Relaxed structures: YScCSe

One point defect at a time was put into YScCSe: Sc-on-Y antisite; Xe interstitial. The perfect cell has 64 atoms. Its lattice was held, and the atoms relaxed.

YScCSe (R3m), relaxed in r2SCAN:
{"group": "R3m", "cell": {"a": 3.61, "c": 19.412}, "sites": [["C", "3a", 0, 0, 0.4036], ["Sc", "3a", 0, 0, 0.7986], ["Se", "3a", 0, 0, 0.2261], ["Y", "3a", 0, 0, 0.9999]]}

YScCSe (R3m), relaxed in PBEsol:
{"group": "R3m", "cell": {"a": 3.568, "c": 19.232}, "sites": [["C", "3a", 0, 0, 0.4038], ["Sc", "3a", 0, 0, 0.7986], ["Se", "3a", 0, 0, 0.2261], ["Y", "3a", 0, 0, 0.9997]]}

A neutral Sc-on-Y antisite in YScCSe (R3m), 64-atom cell, relaxed in r2SCAN:
{"group": "R3m", "cell": {"a": 14.439, "c": 19.412}, "sites": [["C", "3a", 0, 0, 0.4037], ["C", "9b", 0.0005, 0.5003, 0.4035], ["C", "9b", 0.0804, 0.1607, 0.0691], ["C", "9b", 0.1667, 0.0833, 0.7369], ["C", "18c", 0.0834, 0.4158, 0.0701], ["Sc", "3a", 0, 0, 0.0063], ["Sc", "3a", 0, 0, 0.7991], ["Sc", "9b", 0.0832, 0.1664, 0.4651], ["Sc", "9b", 0.1648, 0.0824, 0.1315], ["Sc", "9b", 0.1668, 0.3335, 0.1316], ["Sc", "18c", 0.0008, 0.2501, 0.7988], ["Se", "3a", 0, 0, 0.2266], ["Se", "9b", 0.0003, 0.5002, 0.2257], ["Se", "9b", 0.0819, 0.1638, 0.8946], ["Se", "9b", 0.1668, 0.0834, 0.5592], ["Se", "18c", 0, 0.25, 0.2259], ["Y", "9b", 0.0833, 0.1666, 0.6667], ["Y", "9b", 0.1668, 0.3335, 0.3333], ["Y", "9b", 0.1671, 0.0836, 0.3331], ["Y", "18c", 0.0852, 0.4178, 0.666]]}

A neutral Sc-on-Y antisite in YScCSe (R3m), 64-atom cell, relaxed in PBEsol:
{"group": "R3m", "cell": {"a": 14.274, "c": 19.232}, "sites": [["C", "3a", 0, 0, 0.4038], ["C", "9b", 0.0006, 0.5003, 0.4038], ["C", "9b", 0.0806, 0.1611, 0.0692], ["C", "9b", 0.1666, 0.0833, 0.7371], ["C", "18c", 0.0832, 0.4158, 0.0703], ["Sc", "3a", 0, 0, 0.0056], ["Sc", "3a", 0, 0, 0.7988], ["Sc", "9b", 0.0003, 0.5002, 0.7982], ["Sc", "9b", 0.0833, 0.1665, 0.4651], ["Sc", "9b", 0.165, 0.0825, 0.1315], ["Sc", "18c", 0.0007, 0.2499, 0.7988], ["Se", "3a", 0, 0, 0.2266], ["Se", "9b", 0.0003, 0.5001, 0.2258], ["Se", "9b", 0.0816, 0.1633, 0.8948], ["Se", "9b", 0.1669, 0.0835, 0.5592], ["Se", "18c", 0.0834, 0.4166, 0.8926], ["Y", "9b", 0.0833, 0.1666, 0.6663], ["Y", "9b", 0.1667, 0.3335, 0.3331], ["Y", "9b", 0.1671, 0.0835, 0.3329], ["Y", "18c", 0.085, 0.4176, 0.6659]]}

A neutral Xe interstitial in YScCSe (R3m), 64-atom cell, relaxed in r2SCAN:
65
Lattice="0 8.3366 -6.4708 7.2197 -4.1683 -6.4708 -7.2197 -4.1683 -6.4708" pbc="T T T"
Sc 1.804 0.784 -17.01
Sc 0.033 -2.206 -16.882
Sc -1.713 0.967 -16.847
Se 0.074 -0.065 -15.028
Y 0.05 -2.168 -12.987
Y -3.546 4.061 -12.987
Y -1.737 0.953 -12.936
Y 3.552 -2.145 -12.832
Y 1.832 0.88 -12.781
Y -0.016 4.081 -12.781
Y 3.709 4.097 -12.828
C 0.032 -6.362 -11.598
C -1.779 -3.239 -11.633
C -3.552 -0.095 -11.563
C 0.057 -0.148 -11.582
C -5.388 3.013 -11.633
C 1.861 3.031 -11.609
C 5.488 3.026 -11.573
C -1.794 3.057 -11.582
C 1.811 -3.259 -11.535
C 3.662 -0.109 -11.523
Sc -0.113 -4.232 -10.539
Sc 3.786 -4.195 -10.465
Sc -1.819 -1.253 -10.478
Sc -3.688 1.985 -10.478
Sc -3.587 -4.271 -10.411
Sc -5.356 -1.136 -10.387
Sc 5.483 -1.129 -10.379
Sc 3.727 1.988 -10.363
Sc 1.892 5.168 -10.363
Sc 1.827 -1.193 -10.327
Sc 0.049 1.984 -10.315
Sc -1.814 5.113 -10.327
Se -1.714 -5.306 -8.558
Xe 1.828 -5.326 -8.602
Se -3.543 -2.178 -8.553
Se 5.51 0.941 -8.563
Se -5.351 0.955 -8.553
Se 2.039 0.975 -8.584
Se 3.699 4.091 -8.554
Se 0.17 4.212 -8.584
Se 0.134 -2.432 -8.539
Se 3.651 -2.238 -8.543
Se -0.855 0.122 -8.476
Se -2.016 2.132 -8.476
Se -3.733 4.265 -8.539
Y 5.438 -1.158 -6.533
Y -5.36 -1.139 -6.47
Y 1.821 -1.14 -6.485
Y 0.08 2.002 -6.458
Y 3.654 1.994 -6.515
Y -1.771 5.081 -6.485
Y 1.86 5.101 -6.515
Y 0.022 8.222 -6.533
Y -1.775 -1.254 -6.361
C -3.61 -2.205 -5.064
C 0.042 -2.177 -5.053
C 3.67 -2.163 -5.102
C -1.782 0.927 -5.113
C 1.853 0.932 -5.106
C 0.04 4.073 -5.106
Sc 0.07 -0.09 -3.909
Se -1.807 -1.122 -2.073
Se 1.876 -1.101 -2.092
Se 0.056 1.988 -2.093

A neutral Xe interstitial in YScCSe (R3m), 64-atom cell, relaxed in PBEsol:
65
Lattice="0 8.2408 -6.4108 7.1368 -4.1204 -6.4108 -7.1368 -4.1204 -6.4108" pbc="T T T"
Sc 1.772 0.785 -16.85
Sc 0.029 -2.177 -16.722
Sc -1.703 0.95 -16.697
Se 0.07 -0.071 -14.885
Y 0.046 -2.148 -12.865
Y -3.511 4.014 -12.865
Y -1.719 0.941 -12.82
Y 3.518 -2.127 -12.723
Y 1.807 0.871 -12.677
Y -0.017 4.03 -12.677
Y 3.661 4.047 -12.729
C 0.033 -6.289 -11.488
C -1.761 -3.202 -11.522
C -3.512 -0.094 -11.452
C 0.052 -0.144 -11.47
C -5.328 2.976 -11.522
C -1.773 3.017 -11.47
C 1.84 2.996 -11.494
C 5.426 2.994 -11.467
C 1.791 -3.227 -11.423
C 3.611 -0.108 -11.413
Sc -0.109 -4.198 -10.439
Sc 3.729 -4.154 -10.366
Sc -1.792 -1.236 -10.371
Sc -3.641 1.966 -10.371
Sc -3.545 -4.227 -10.311
Sc -5.296 -1.124 -10.283
Sc 5.417 -1.116 -10.282
Sc 3.679 1.971 -10.276
Sc 1.872 5.1 -10.276
Sc 1.809 -1.176 -10.234
Sc 0.054 1.965 -10.23
Sc -1.788 5.055 -10.234
Xe 1.803 -5.266 -8.514
Se -1.701 -5.245 -8.474
Se 0.122 -2.408 -8.463
Se 3.605 -2.211 -8.466
Se -3.501 -2.149 -8.47
Se -5.286 0.943 -8.47
Se 5.445 0.932 -8.482
Se 2.024 0.964 -8.499
Se 3.653 4.042 -8.472
Se -3.698 4.209 -8.463
Se 0.172 4.171 -8.499
Se -0.791 0.123 -8.398
Se -1.963 2.154 -8.398
Y 5.373 -1.144 -6.478
Y 0.022 8.125 -6.478
Y -5.3 -1.127 -6.419
Y 1.795 -1.128 -6.432
Y 0.088 1.984 -6.397
Y 3.611 1.972 -6.45
Y -1.754 5.018 -6.432
Y 1.839 5.041 -6.45
Y -1.757 -1.231 -6.312
C 3.632 -2.139 -5.056
C -1.758 0.918 -5.069
C -3.573 -2.176 -5.012
C 0.037 -2.159 -5.002
C 1.833 0.919 -5.049
C 0.038 4.028 -5.049
Sc 0.068 -0.091 -3.871
Se -1.787 -1.113 -2.055
Se 1.855 -1.091 -2.071
Se 0.054 1.965 -2.073
